Relaxed structures: Li2ZrO3

Biaxial strain was applied to Li2ZrO3 in the (001) plane. Positive strain is tensile. The atoms and the rest of the lattice relaxed, so that the only stress is the imposed one.

Li2ZrO3 (C2/c), -3% biaxial strain in the (001) plane, relaxed in PBE (VASP):
{"group": "C2/c", "cell": {"a": 5.283, "b": 8.804, "c": 5.451, "beta": 110.9}, "sites": [["Li", "4e", 0, 0.2567, 0.75], ["Li", "4e", 0, 0.4248, 0.25], ["O", "4d", 0.25, 0.25, 0.5], ["O", "8f", 0.2344, 0.0782, 0.0096], ["Zr", "4e", 0, 0.0905, 0.25]]}

Li2ZrO3 (C2/c), -1.5% biaxial strain in the (001) plane, relaxed in PBE (VASP):
{"group": "C2/c", "cell": {"a": 5.364, "b": 8.941, "c": 5.451, "beta": 111.79}, "sites": [["Li", "4e", 0, 0.258, 0.25], ["Li", "4e", 0, 0.4247, 0.75], ["O", "4c", 0.25, 0.25, 0], ["O", "8f", 0.2319, 0.0769, 0.5125], ["Zr", "4e", 0, 0.0906, 0.75]]}

Li2ZrO3 (C2/c), +1.5% biaxial strain in the (001) plane, relaxed in PBE (VASP):
{"group": "C2/c", "cell": {"a": 5.528, "b": 9.213, "c": 5.451, "beta": 113.47}, "sites": [["Li", "4e", 0, 0.2624, 0.75], ["Li", "4e", 0, 0.4244, 0.25], ["O", "4d", 0.25, 0.25, 0.5], ["O", "8f", 0.2276, 0.0739, 0.0189], ["Zr", "4e", 0, 0.0907, 0.25]]}

Li2ZrO3 (C2/c), +3% biaxial strain in the (001) plane, relaxed in PBE (VASP):
{"group": "C2/c", "cell": {"a": 5.61, "b": 9.349, "c": 5.449, "beta": 114.27}, "sites": [["Li", "4e", 0, 0.267, 0.75], ["Li", "4e", 0, 0.424, 0.25], ["O", "4d", 0.25, 0.25, 0.5], ["O", "8f", 0.2261, 0.072, 0.023], ["Zr", "4e", 0, 0.0908, 0.25]]}

Li2ZrO3 (C2/c), +3% biaxial strain in the (001) plane, other dimensions held, relaxed in PBE (VASP):
{"group": "C2/c", "cell": {"a": 5.609, "b": 9.349, "c": 5.476, "beta": 113.24}, "sites": [["Li", "4e", 0, 0.2648, 0.25], ["Li", "4e", 0, 0.4252, 0.75], ["O", "4c", 0.25, 0.25, 0], ["O", "8f", 0.2249, 0.0715, 0.5204], ["Zr", "4e", 0, 0.0914, 0.75]]}
